Relaxed structures: IrPd

Films of IrPd with (10-11) faces were cut to different thicknesses. Each has the bulk's composition, and bare surfaces. Indices refer to the conventional cell of the ordered crystal (R-3m). On the cubic axes of the simpler crystal in which Pd and Ir aren't told apart, (10-11) is of the type {533}. The in-plane lattice was held at the bulk's, and all atoms relaxed.

IrPd (R-3m), relaxed in PBE (VASP):
{"group": "R-3m", "cell": {"a": 2.762, "c": 26.968}, "sites": [["Ir", "6c", 0, 0, 0.1269], ["Pd", "6c", 0, 0, 0.3763]]}

The (10-11) surface of IrPd (R-3m), 4.8 Å film, relaxed in PBE (VASP):
8
Lattice="9.1297 0 0 -0.4177 2.7298 0 0 0 17.1749" pbc="T T F"
Pd 7.301 2.514 6.641
Ir 5.325 0.815 7.199
Ir 2.984 1.853 7.736
Pd 0.851 0.13 8.06
Pd 7.443 1.139 9.115
Ir 4.893 2.145 9.439
Ir 2.969 0.454 9.976
Pd 0.576 1.485 10.534

The (10-11) surface of IrPd (R-3m), 7.1 Å film, relaxed in PBE (VASP):
12
Lattice="9.1297 0 0 -0.4177 2.7298 0 0 0 19.5572" pbc="T T F"
Pd 7.292 2.513 6.535
Ir 5.319 0.814 7.274
Ir 2.98 1.853 7.764
Pd 0.878 0.134 8.096
Pd 7.485 1.145 8.941
Ir 4.993 2.161 9.548
Ir 2.884 0.441 10.009
Pd 0.392 1.457 10.616
Pd 6.999 2.468 11.461
Ir 4.896 0.749 11.793
Ir 2.558 1.788 12.284
Pd 0.585 0.089 13.022

The (10-11) surface of IrPd (R-3m), 9.5 Å film, relaxed in PBE (VASP):
16
Lattice="9.1297 0 0 -0.4177 2.7298 0 0 0 21.9395" pbc="T T F"
Pd 7.286 2.512 6.506
Ir 5.329 0.815 7.257
Ir 2.992 1.855 7.777
Pd 0.894 0.137 8.058
Pd 7.503 1.148 8.907
Ir 4.964 2.156 9.552
Ir 2.932 0.449 10.08
Pd 0.449 1.466 10.596
Pd 7.01 2.469 11.344
Ir 4.945 0.757 11.86
Ir 2.495 1.779 12.387
Pd 0.374 0.057 13.033
Pd 6.983 1.068 13.881
Ir 4.467 2.08 14.162
Ir 2.548 0.39 14.682
Pd 0.174 1.423 15.434
